Relaxed structures: InAl4P3As2

In InAl4P3As2, every P atom was replaced by N or Sb. Each began in the structure of InAl4P3As2, and the atoms and the lattice relaxed within its symmetry.

InAl4P3As2 (I-4m2), relaxed in LDA (VASP):
{"group": "I-4m2", "cell": {"a": 3.959, "c": 27.978}, "sites": [["Al", "4e", 0, 0, 0.2029], ["Al", "4e", 0, 0, 0.3916], ["As", "4f", 0, 0.5, 0.5584], ["In", "2a", 0, 0, 0], ["P", "2d", 0, 0.5, 0.75], ["P", "4f", 0, 0.5, 0.1557]]}

InAl4P3As2 (I-4m2), relaxed in MS1 (VASP):
{"group": "I-4m2", "cell": {"a": 3.991, "c": 28.353}, "sites": [["Al", "4e", 0, 0, 0.2029], ["Al", "4e", 0, 0, 0.3915], ["As", "4f", 0, 0.5, 0.5586], ["In", "2a", 0, 0, 0], ["P", "2d", 0, 0.5, 0.75], ["P", "4f", 0, 0.5, 0.1558]]}

InAl4P3As2 (I-4m2), relaxed in r2SCAN+D3(BJ) (VASP):
{"group": "I-4m2", "cell": {"a": 3.965, "c": 28.093}, "sites": [["Al", "4e", 0, 0, 0.203], ["Al", "4e", 0, 0, 0.3914], ["As", "4f", 0, 0.5, 0.5589], ["In", "2a", 0, 0, 0], ["P", "2d", 0, 0.5, 0.75], ["P", "4f", 0, 0.5, 0.1559]]}

InAl4N3As2 (I-4m2), relaxed in PBEsol (our DFT code):
{"group": "I-4m2", "cell": {"a": 3.541, "c": 24.103}, "sites": [["Al", "4e", 0, 0, 0.2141], ["Al", "4e", 0, 0, 0.3599], ["As", "4f", 0, 0.5, 0.5749], ["In", "2a", 0, 0, 0], ["N", "2d", 0, 0.5, 0.75], ["N", "4f", 0, 0.5, 0.1785]]}

InAl4N3As2 (I-4m2), relaxed in MS1 (VASP):
{"group": "I-4m2", "cell": {"a": 3.546, "c": 24.234}, "sites": [["Al", "4e", 0, 0, 0.2139], ["Al", "4e", 0, 0, 0.3607], ["As", "4f", 0, 0.5, 0.5747], ["In", "2a", 0, 0, 0], ["N", "2d", 0, 0.5, 0.75], ["N", "4f", 0, 0.5, 0.1781]]}

InAl4N3As2 (I-4m2), relaxed in HSE06 (our DFT code):
{"group": "I-4m2", "cell": {"a": 3.554, "c": 23.849}, "sites": [["Al", "4e", 0, 0, 0.2144], ["Al", "4e", 0, 0, 0.3603], ["As", "4f", 0, 0.5, 0.5749], ["In", "2a", 0, 0, 0], ["N", "2d", 0, 0.5, 0.75], ["N", "4f", 0, 0.5, 0.1787]]}

InAl4N3As2 (I-4m2), relaxed in LDA (CP2K):
{"group": "I-4m2", "cell": {"a": 3.501, "c": 24.12}, "sites": [["Al", "4e", 0, 0, 0.2138], ["Al", "4e", 0, 0, 0.3606], ["As", "4f", 0, 0.5, 0.5749], ["In", "2a", 0, 0, 0], ["N", "2d", 0, 0.5, 0.75], ["N", "4f", 0, 0.5, 0.178]]}

InAl4Sb3As2 (I-4m2), relaxed in PBEsol (our DFT code):
{"group": "I-4m2", "cell": {"a": 4.28, "c": 30.145}, "sites": [["Al", "4e", 0, 0, 0.1981], ["Al", "4e", 0, 0, 0.4053], ["As", "4f", 0, 0.5, 0.5513], ["In", "2a", 0, 0, 0], ["Sb", "2d", 0, 0.5, 0.75], ["Sb", "4f", 0, 0.5, 0.1464]]}

InAl4Sb3As2 (I-4m2), relaxed in LDA (VASP):
{"group": "I-4m2", "cell": {"a": 4.257, "c": 29.976}, "sites": [["Al", "4e", 0, 0, 0.198], ["Al", "4e", 0, 0, 0.4057], ["As", "4f", 0, 0.5, 0.551], ["In", "2a", 0, 0, 0], ["Sb", "2d", 0, 0.5, 0.75], ["Sb", "4f", 0, 0.5, 0.1462]]}

InAl4Sb3As2 (I-4m2), relaxed in MS1 (VASP):
{"group": "I-4m2", "cell": {"a": 4.307, "c": 30.405}, "sites": [["Al", "4e", 0, 0, 0.1982], ["Al", "4e", 0, 0, 0.4053], ["As", "4f", 0, 0.5, 0.5513], ["In", "2a", 0, 0, 0], ["Sb", "2d", 0, 0.5, 0.75], ["Sb", "4f", 0, 0.5, 0.1464]]}

InAl4Sb3As2 (I-4m2), relaxed in r2SCAN+D3(BJ) (VASP):
{"group": "I-4m2", "cell": {"a": 4.272, "c": 30.134}, "sites": [["Al", "4e", 0, 0, 0.1981], ["Al", "4e", 0, 0, 0.4054], ["As", "4f", 0, 0.5, 0.5514], ["In", "2a", 0, 0, 0], ["Sb", "2d", 0, 0.5, 0.75], ["Sb", "4f", 0, 0.5, 0.1463]]}

InAl4Sb3As2 (I-4m2), relaxed in HSE06 (our DFT code):
{"group": "I-4m2", "cell": {"a": 4.286, "c": 30.251}, "sites": [["Al", "4e", 0, 0, 0.1982], ["Al", "4e", 0, 0, 0.405], ["As", "4f", 0, 0.5, 0.5514], ["In", "2a", 0, 0, 0], ["Sb", "2d", 0, 0.5, 0.75], ["Sb", "4f", 0, 0.5, 0.1466]]}
